Relaxed structures: Cs2PbO3

A uniaxial stress strained Cs2PbO3 along [001]. Positive strain is tensile. Indices refer to the conventional cell of the ordered crystal (Cmc21). The atoms and the rest of the lattice relaxed, so that the only stress is the imposed one.

Cs2PbO3 (Cmc21), relaxed in PBE (GPAW):
{"group": "Cmc2_1", "cell": {"a": 11.596, "b": 7.901, "c": 6.185}, "sites": [["Cs", "8b", 0.1621, 0.3551, 0.7456], ["O", "4a", 0, 0.3473, 0.3036], ["O", "8b", 0.1233, 0.0113, 0.011], ["Pb", "4a", 0, 0.0882, 0.2662]]}

Cs2PbO3 (Cmc21), -1% uniaxial strain along [001], relaxed in PBE (GPAW):
{"group": "Cmc2_1", "cell": {"a": 11.593, "b": 7.941, "c": 6.123}, "sites": [["Cs", "8b", 0.1618, 0.3544, 0.7478], ["O", "4a", 0, 0.3472, 0.3007], ["O", "8b", 0.1236, 0.0107, 0.0105], ["Pb", "4a", 0, 0.089, 0.2657]]}

Cs2PbO3 (Cmc21), +1% uniaxial strain along [001], relaxed in PBE (GPAW):
{"group": "Cmc2_1", "cell": {"a": 11.598, "b": 7.864, "c": 6.247}, "sites": [["Cs", "8b", 0.1624, 0.3558, 0.7435], ["O", "4a", 0, 0.3474, 0.3063], ["O", "8b", 0.123, 0.0119, 0.0114], ["Pb", "4a", 0, 0.0873, 0.2668]]}

Cs2PbO3 (Cmc21), +2% uniaxial strain along [001], relaxed in PBE (GPAW):
{"group": "Cmc2_1", "cell": {"a": 11.601, "b": 7.828, "c": 6.308}, "sites": [["Cs", "8b", 0.1627, 0.3565, 0.7414], ["O", "4a", 0, 0.3475, 0.3088], ["O", "8b", 0.1228, 0.0123, 0.012], ["Pb", "4a", 0, 0.0865, 0.2673]]}

Cs2PbO3 (Cmc21), +2% uniaxial strain along [001], other dimensions held, relaxed in PBE (GPAW):
{"group": "Cmc2_1", "cell": {"a": 11.594, "b": 7.902, "c": 6.308}, "sites": [["Cs", "8b", 0.1626, 0.3564, 0.7419], ["O", "4a", 0, 0.3452, 0.307], ["O", "8b", 0.1229, 0.0117, 0.0123], ["Pb", "4a", 0, 0.0861, 0.2675]]}
